Monoclinic MoSn3S8 from first principles

MoSn3S8 was built from TiSn3S8 (Pm; itself made from SnS2 by substitution) by replacing Ti by Mo.

How was it computed?
rev-vdW-DF2: plane-wave DFT (VASP), gave the structure

Computing times, on virtual CPUs of a shared server
Method | k-points | One run
rev-vdW-DF2 (VASP) | 5×8×3 | 2 min on 8 CPUs
r2SCAN (VASP) | 5×8×3 | 5.7 min on 4 CPUs
HSE06 (VASP) | 3×5×2 | 8.5 min on 12 CPUs
One run is the wall time to compute the 12-atom cell from scratch, at fixed geometry with those k-points, plus any analysis of its bands, orbitals and charges, which differs between methods.

A machine-learned potential finds that this structure, once disturbed, distorts and gains at least 22 meV per atom. The density of states is a broadened average over interpolated bands, and can be 20% or more from the value at the Fermi level itself. The formation energy's elemental references include the S8 molecule.

Where are the atoms?
data_MoSn3S8
_symmetry_space_group_name_H-M 'Pm'
_symmetry_Int_Tables_number 6
_cell_length_a 6.458
_cell_length_b 3.578
_cell_length_c 11.511
_cell_angle_alpha 90
_cell_angle_beta 90.84
_cell_angle_gamma 90
loop_
_atom_site_label
_atom_site_fract_x
_atom_site_fract_y
_atom_site_fract_z
S1 0.835 0 0.752
S2 0.6749 0.5 0.2506
S3 0.9761 0.5 0.0119
S4 0.991 0.5 0.4919
S5 0.3328 0.5 0.7522
S6 0.1456 0 0.2483
S7 0.5428 0 0.0012
S8 0.4919 0 0.4925
Mo1 0.844 0 0.1457
Sn1 0.6632 0.5 0.623
Sn2 0.1625 0 0.6222
Sn3 0.3402 0.5 0.1084

What does the calculation predict?
Property | rev-vdW-DF2
Formation energy (eV/atom) | −0.522
Volume per atom (Å³) | 22.17
Density of states within 0.4 eV of E_F (states/eV per atom) | 0.25

It has no band gap in rev-vdW-DF2, and the states at the Fermi level are mainly Mo d and S p. Local-orbital LDA in the program SIESTA disagrees on the formation energy, giving −0.666 eV/atom.